Crystal record: ScBi2FeO6 (R-3)

This crystal was derived from TiBi2FeO6 (P-1; itself made from LaFeO3 by substitution) by replacing Ti by Sc.

VASP relaxed the cell in r2SCAN, with PBE PAW potentials (O, Sc_sv, Fe, Bi_d), a 520 eV cutoff, Gaussian smearing of 0.1 eV. A copy was also relaxed with PBEsol (VASP) and the machine-learned potential MACE-MPA-0.

Computing times, on virtual CPUs of a shared Intel Xeon server
Method | k-points | One run
r2SCAN (VASP) | 7×7×7 | 4 min on 8 CPUs
PBEsol (VASP) | 7×7×7 | 3.3 min on 4 CPUs
LAK (VASP) | 7×7×7 | 7.3 min on 4 CPUs
MACE-MPA-0 | n/a | under 1 s on 1 CPU
One run is the wall time to compute the 10-atom cell from scratch, at fixed geometry with those k-points, plus any analysis of its bands, orbitals and charges, which differs between methods.

Spin-orbit coupling is left out of the properties listed below, though the crystal holds Bi. The spins were started parallel, and another order may lie lower.

data_ScBi2FeO6
_symmetry_space_group_name_H-M 'R-3'
_symmetry_Int_Tables_number 148
_cell_length_a 5.662
_cell_length_b 5.662
_cell_length_c 14.233
_cell_angle_alpha 90
_cell_angle_beta 90
_cell_angle_gamma 120
loop_
_atom_site_label
_atom_site_fract_x
_atom_site_fract_y
_atom_site_fract_z
O1 0.2536 0.3498 0.0715
Sc1 0 0 0.5
Fe1 0 0 0
Bi1 0 0 0.2813

Sc has 6 O at 2.11 Å; Fe has 6 O at 2.04 Å; Bi has 6 O at 2.39 to 2.40 Å.

Property | Method and value
Band gap (eV) | r2SCAN gives 1.50, PBEsol gives 0.51
Formation energy (eV/atom) | r2SCAN gives −1.975, PBEsol gives −1.805
Spin moment per atom (μB) | r2SCAN gives 0.50, PBEsol gives 0.50
Volume per atom (Å³) | r2SCAN gives 13.17, PBEsol gives 12.98, MACE-MPA-0 gives 13.66
Bulk modulus (GPa) | MACE-MPA-0 gives 97
Harmonic-mean hole mass (m_e) | r2SCAN gives 1.59

In r2SCAN the valence edge is mainly O p and Fe d; the conduction edge is mainly Fe d.

A sample of this composition has been made, with a cell that fits Ima2 (Khalyavin et al., 2014).

At 0 K, MACE-MPA-0 finds no imaginary vibration in a supercell of 80 atoms.